Relaxed structures: HfO2

Films of HfO2 with (010) faces were cut to different thicknesses. Each has the bulk's composition, and bare surfaces. The in-plane lattice was held at the bulk's, and all atoms relaxed.

The (010) surface of HfO2 (P21/c), 5.2 Å film, relaxed in r2SCAN (VASP):
12
Lattice="5.2691 0.0081 0 -0.8469 5.0216 0 0 0 17.716" pbc="T T F"
O 1.633 0.586 6.8
Hf 3.387 1.415 6.82
O 4.799 2.717 7.513
O 2.337 2.777 7.716
O 4.246 0.297 8.115
Hf 0.819 1.476 8.489
Hf 3.604 3.554 9.227
O 0.176 4.733 9.601
O 2.085 2.252 10
O -0.377 2.313 10.203
Hf 1.035 3.615 10.896
O 2.79 4.443 10.916

The (010) surface of HfO2 (P21/c), 7.7 Å film, relaxed in r2SCAN (VASP):
18
Lattice="5.2691 0.0081 0 -0.8469 5.0216 0 0 0 20.2943" pbc="T T F"
O 1.677 0.58 6.809
Hf 3.407 1.453 6.789
O -0.44 2.693 7.517
O 2.335 2.748 7.774
O 4.318 0.266 7.972
Hf 0.856 1.416 8.527
Hf 3.635 3.6 9.153
O 0.142 4.663 9.601
O 2.198 2.206 10.144
O 4.832 2.21 10.15
O 2.777 4.667 10.693
Hf 1 3.596 11.142
Hf 3.491 1.42 11.767
O 1.683 0.262 12.323
O -0.299 2.744 12.52
O 2.195 2.698 12.777
O 4.311 0.584 13.486
Hf 0.772 1.449 13.506

The (010) surface of HfO2 (P21/c), 10.3 Å film, relaxed in r2SCAN (VASP):
24
Lattice="5.2691 0.0081 0 -0.8469 5.0216 0 0 0 22.8727" pbc="T T F"
O 1.669 0.556 6.836
Hf 3.389 1.441 6.783
O 4.811 2.687 7.535
O 2.312 2.747 7.744
O 4.307 0.262 7.965
Hf 0.845 1.415 8.541
Hf 3.601 3.59 9.135
O 0.093 4.663 9.616
O 2.153 2.228 10.127
O 4.806 2.227 10.2
O 2.711 4.671 10.613
Hf 0.944 3.64 11.192
Hf 3.478 1.389 11.68
O 1.711 0.359 12.26
O -0.384 2.803 12.672
O 2.269 2.802 12.746
O 4.329 0.367 13.256
Hf 0.821 1.439 13.738
Hf 3.578 3.615 14.332
O 0.116 4.768 14.908
O 2.11 2.283 15.128
O -0.389 2.343 15.338
O 2.753 4.474 16.036
Hf 1.033 3.589 16.089
